Pb2CaB2Se6 (C2/m)

Pb2CaB2Se6 was modelled from Ba2CaB2S6 (C2/m) by replacing S by Se, then replacing Ba by Pb.

Method
HSE06: hybrid DFT (VASP), gave the structure
r2SCAN: meta-GGA DFT (VASP), relaxed for itself
PET-OMat-S: machine-learned potential, relaxed for itself

Computing times, on virtual CPUs of a shared Intel Xeon server
Method | k-points | One run
HSE06 (VASP) | 3×3×2 | not given
r2SCAN (VASP) | 5×5×4 | not given
GLLB-SC (GPAW) | 5×5×4 | 4.6 min on 2 CPUs
r2SCAN0 (VASP) | 3×3×2 | not given
PET-OMat-S | n/a | under 1 s on 1 CPU
One run is the wall time to compute the 11-atom cell from scratch, at fixed geometry with those k-points, plus any analysis of its bands, orbitals and charges, which differs between methods. Semilocal runs correct the energies, forces and stresses of HSE06 (VASP) for a coarse k-mesh, and a single run's time leaves them out.

A machine-learned potential finds that this structure, once disturbed, distorts and gains at least 44 meV per atom. Spin-orbit coupling is left out of the properties listed below, though the crystal holds Pb. The HSE06 k-mesh is coarse, which can put its gap about 0.05 eV off.

Structure
Monoclinic, C2/m (No. 12), with a = 11.496 Å, b = 7.261 Å, c = 8.105 Å, β = 115.3°
B 4i (0.4690, 0, 0.225)
Se 4i (0.2834, 0, 0.105), 8j (0.0704, 0.274, 0.293)
Ca 2a (0, 0, 0)
Pb 4i (0.2281, 0, 0.716)

Stability
At 0 K, PET-OMat-S finds it unstable, with imaginary vibration at the zone centre (down to 55i cm⁻¹).

Properties
Property | Method and value
Band gap (eV) | HSE06 gives 1.48, r2SCAN gives 0.96
Formation energy (eV/atom) | HSE06 gives −0.588, r2SCAN gives −0.640, PET-OMat-S gives −0.509
Volume per atom (Å³) | HSE06 gives 27.80, r2SCAN gives 27.07, PET-OMat-S gives 28.25
Harmonic-mean electron mass (m_e) | HSE06 gives 0.310, r2SCAN gives 0.312

In HSE06 the gap is indirect; the valence edge is mainly Se p. r2SCAN0 typically makes a semiconductor's gap 0.7 eV too wide. The hybrid r2SCAN0 in the program VASP disagrees on the band gap, giving 2.38 eV. PBEsol in the program VASP disagrees on the band gap, giving 0.38 eV.